Relaxed structures: SrBi2HfO6

In SrBi2HfO6, every Sr atom was replaced by Ba or Pb. Each began in the structure of SrBi2HfO6, and the atoms and the lattice relaxed within its symmetry.

SrBi2HfO6 (R3), relaxed in PBEsol (VASP):
{"group": "R3", "cell": {"a": 5.958, "c": 15.021}, "sites": [["Bi", "3a", 0, 0, 0.2773], ["Bi", "3a", 0, 0, 0.7786], ["Hf", "3a", 0, 0, 0.4887], ["O", "9b", 0.0082, 0.7438, 0.3881], ["O", "9b", 0.0588, 0.3337, 0.5479], ["Sr", "3a", 0, 0, 0.0011]]}

SrBi2HfO6 (R3), relaxed in SCAN (VASP):
{"group": "R3", "cell": {"a": 5.977, "c": 15.005}, "sites": [["Bi", "3a", 0, 0, 0.2212], ["Bi", "3a", 0, 0, 0.7218], ["Hf", "3a", 0, 0, 0.5108], ["O", "9b", 0.0002, 0.3964, 0.7859], ["O", "9b", 0.0788, 0.6748, 0.2789], ["Sr", "3a", 0, 0, 0.9981]]}

BaBi2HfO6 (R3), relaxed in PBEsol (VASP):
{"group": "R3", "cell": {"a": 6.024, "c": 15.267}, "sites": [["Ba", "3a", 0, 0, 0.988], ["Bi", "3a", 0, 0, 0.2173], ["Bi", "3a", 0, 0, 0.7239], ["Hf", "3a", 0, 0, 0.5131], ["O", "9b", 0.0493, 0.3432, 0.1214], ["O", "9b", 0.1011, 0.7101, 0.2799]]}

BaBi2HfO6 (R3), relaxed in SCAN (VASP):
{"group": "R3", "cell": {"a": 6.043, "c": 15.268}, "sites": [["Ba", "3a", 0, 0, 0.9867], ["Bi", "3a", 0, 0, 0.2174], ["Bi", "3a", 0, 0, 0.723], ["Hf", "3a", 0, 0, 0.5123], ["O", "9b", 0.0532, 0.3445, 0.1218], ["O", "9b", 0.1044, 0.7129, 0.2805]]}

PbBi2HfO6 (R3), relaxed in SCAN (VASP):
{"group": "R3", "cell": {"a": 6.002, "c": 14.846}, "sites": [["Bi", "3a", 0, 0, 0.2759], ["Bi", "3a", 0, 0, 0.7784], ["Hf", "3a", 0, 0, 0.4898], ["O", "9b", 0.018, 0.7542, 0.3865], ["O", "9b", 0.0656, 0.3336, 0.5483], ["Pb", "3a", 0, 0, 0.0053]]}

BaBi2HfO6 (R3), held on the lattice of SrBi2HfO6, relaxed in HSE06 (VASP):
{"group": "R3", "cell": {"a": 6.008, "c": 15.223}, "sites": [["Ba", "3a", 0, 0, 0.0134], ["Bi", "3a", 0, 0, 0.2786], ["Bi", "3a", 0, 0, 0.7839], ["Hf", "3a", 0, 0, 0.4872], ["O", "9b", 0.0068, 0.3877, 0.2114], ["O", "9b", 0.0439, 0.7698, 0.3855]]}

BaBi2HfO6 (R3), held on the lattice of SrBi2HfO6, relaxed in PBEsol (VASP):
{"group": "R3", "cell": {"a": 5.958, "c": 15.021}, "sites": [["Ba", "3a", 0, 0, 0.0136], ["Bi", "3a", 0, 0, 0.2731], ["Bi", "3a", 0, 0, 0.7816], ["Hf", "3a", 0, 0, 0.4872], ["O", "9b", 0.0085, 0.3828, 0.2135], ["O", "9b", 0.0456, 0.7689, 0.3859]]}

BaBi2HfO6 (R3), held on the lattice of SrBi2HfO6, relaxed in r2SCAN (VASP):
{"group": "R3", "cell": {"a": 6.003, "c": 15.039}, "sites": [["Ba", "3a", 0, 0, 0.015], ["Bi", "3a", 0, 0, 0.2744], ["Bi", "3a", 0, 0, 0.7815], ["Hf", "3a", 0, 0, 0.4878], ["O", "9b", 0.0091, 0.3862, 0.2131], ["O", "9b", 0.0473, 0.7717, 0.3853]]}

BaBi2HfO6 (R3), held on the lattice of SrBi2HfO6, relaxed in SCAN (VASP):
{"group": "R3", "cell": {"a": 5.977, "c": 15.005}, "sites": [["Ba", "3a", 0, 0, 0.9846], ["Bi", "3a", 0, 0, 0.2185], ["Bi", "3a", 0, 0, 0.7264], ["Hf", "3a", 0, 0, 0.5121], ["O", "9b", 0.0524, 0.3434, 0.1202], ["O", "9b", 0.1055, 0.7151, 0.2814]]}
